Relaxed structures: AuCl3

Biaxial strain was applied to AuCl3 in the (001) plane. Positive strain is tensile. The atoms and the rest of the lattice relaxed, so that the only stress is the imposed one.

AuCl3 (P21/c), relaxed in LDA (Quantum ESPRESSO):
{"group": "P2_1/c", "cell": {"a": 6.115, "b": 10.669, "c": 6.374, "beta": 114.66}, "sites": [["Au", "4e", 0.0407, 0.5895, 0.7382], ["Cl", "4e", 0.2093, 0.1574, 0.6063], ["Cl", "4e", 0.2765, 0.5078, 0.5636], ["Cl", "4e", 0.3561, 0.6801, 0.0258]]}

AuCl3 (P21/c), relaxed in r2SCAN+rVV10 (VASP):
{"group": "P2_1/c", "cell": {"a": 6.425, "b": 10.936, "c": 6.264, "beta": 112.04}, "sites": [["Au", "4e", 0.029, 0.5882, 0.7389], ["Cl", "4e", 0.2143, 0.1613, 0.6071], ["Cl", "4e", 0.2653, 0.5041, 0.5672], ["Cl", "4e", 0.3209, 0.671, 0.0309]]}

AuCl3 (P21/c), +0.75% biaxial strain in the (001) plane, relaxed in r2SCAN+D3(BJ) (VASP) (doubtful: two programs disagree under rev-vdW-DF2):
{"group": "P2_1/c", "cell": {"a": 6.523, "b": 11.02, "c": 6.328, "beta": 113.34}, "sites": [["Au", "4e", 0.0375, 0.588, 0.7387], ["Cl", "4e", 0.1956, 0.1604, 0.6039], ["Cl", "4e", 0.262, 0.5057, 0.5615], ["Cl", "4e", 0.3345, 0.6715, 0.0246]]}

AuCl3 (P21/c), +0.75% biaxial strain in the (001) plane, relaxed in rev-vdW-DF2 (VASP) (doubtful: two programs disagree under rev-vdW-DF2):
{"group": "P2_1/c", "cell": {"a": 6.472, "b": 11.047, "c": 6.394, "beta": 114.14}, "sites": [["Au", "4e", 0.0403, 0.5883, 0.7394], ["Cl", "4e", 0.1959, 0.1591, 0.603], ["Cl", "4e", 0.2659, 0.5076, 0.5607], ["Cl", "4e", 0.3442, 0.6743, 0.0257]]}

AuCl3 (P21/c), +1.5% biaxial strain in the (001) plane, relaxed in r2SCAN+D3(BJ) (VASP) (doubtful: two programs disagree under rev-vdW-DF2):
{"group": "P2_1/c", "cell": {"a": 6.572, "b": 11.102, "c": 6.276, "beta": 113.4}, "sites": [["Au", "4e", 0.036, 0.588, 0.7394], ["Cl", "4e", 0.1962, 0.1603, 0.6034], ["Cl", "4e", 0.2605, 0.5061, 0.5629], ["Cl", "4e", 0.3307, 0.6714, 0.0275]]}

AuCl3 (P21/c), +1.5% biaxial strain in the (001) plane, relaxed in rev-vdW-DF2 (VASP) (doubtful: two programs disagree under rev-vdW-DF2):
{"group": "P2_1/c", "cell": {"a": 6.52, "b": 11.129, "c": 6.351, "beta": 114.46}, "sites": [["Au", "4e", 0.0412, 0.5884, 0.7405], ["Cl", "4e", 0.1922, 0.1589, 0.6004], ["Cl", "4e", 0.2642, 0.5086, 0.5599], ["Cl", "4e", 0.3448, 0.6745, 0.0276]]}

AuCl3 (P21/c), +2.25% biaxial strain in the (001) plane, relaxed in r2SCAN+D3(BJ) (VASP) (doubtful: two programs disagree under rev-vdW-DF2):
{"group": "P2_1/c", "cell": {"a": 6.621, "b": 11.184, "c": 6.239, "beta": 113.7}, "sites": [["Au", "4e", 0.0361, 0.588, 0.7401], ["Cl", "4e", 0.1943, 0.1601, 0.6025], ["Cl", "4e", 0.2591, 0.5066, 0.5635], ["Cl", "4e", 0.3298, 0.6716, 0.0296]]}

AuCl3 (P21/c), +2.25% biaxial strain in the (001) plane, relaxed in rev-vdW-DF2 (VASP) (doubtful: two programs disagree under rev-vdW-DF2):
{"group": "P2_1/c", "cell": {"a": 6.568, "b": 11.211, "c": 6.312, "beta": 114.75}, "sites": [["Au", "4e", 0.0416, 0.5884, 0.7412], ["Cl", "4e", 0.1894, 0.1587, 0.5988], ["Cl", "4e", 0.2626, 0.5093, 0.5598], ["Cl", "4e", 0.3446, 0.6748, 0.0293]]}

AuCl3 (P21/c), +2.25% biaxial strain in the (001) plane, relaxed in LDA (Quantum ESPRESSO):
{"group": "P2_1/c", "cell": {"a": 6.252, "b": 10.908, "c": 6.235, "beta": 115.6}, "sites": [["Au", "4e", 0.0433, 0.5897, 0.7413], ["Cl", "4e", 0.1984, 0.1569, 0.599], ["Cl", "4e", 0.2712, 0.5117, 0.5605], ["Cl", "4e", 0.3582, 0.6812, 0.0307]]}

AuCl3 (P21/c), +2.25% biaxial strain in the (001) plane, relaxed in r2SCAN+rVV10 (VASP):
{"group": "P2_1/c", "cell": {"a": 6.563, "b": 11.188, "c": 6.162, "beta": 113.2}, "sites": [["Au", "4e", 0.033, 0.5882, 0.7416], ["Cl", "4e", 0.2016, 0.1602, 0.6001], ["Cl", "4e", 0.2611, 0.5066, 0.5654], ["Cl", "4e", 0.3257, 0.6718, 0.0354]]}

AuCl3 (P21/c), +2.25% biaxial strain in the (001) plane, other dimensions held, relaxed in r2SCAN+D3(BJ) (VASP) (doubtful: two programs disagree under rev-vdW-DF2):
{"group": "P2_1/c", "cell": {"a": 6.62, "b": 11.184, "c": 6.401, "beta": 113.7}, "sites": [["Au", "4e", 0.0386, 0.5873, 0.7362], ["Cl", "4e", 0.1898, 0.1594, 0.6081], ["Cl", "4e", 0.2588, 0.5056, 0.5608], ["Cl", "4e", 0.3335, 0.6705, 0.0177]]}

AuCl3 (P21/c), +2.25% biaxial strain in the (001) plane, other dimensions held, relaxed in rev-vdW-DF2 (VASP) (doubtful: two programs disagree under rev-vdW-DF2):
{"group": "P2_1/c", "cell": {"a": 6.568, "b": 11.211, "c": 6.467, "beta": 114.43}, "sites": [["Au", "4e", 0.0407, 0.5876, 0.7367], ["Cl", "4e", 0.191, 0.1583, 0.6078], ["Cl", "4e", 0.2627, 0.5073, 0.5606], ["Cl", "4e", 0.342, 0.6732, 0.0187]]}
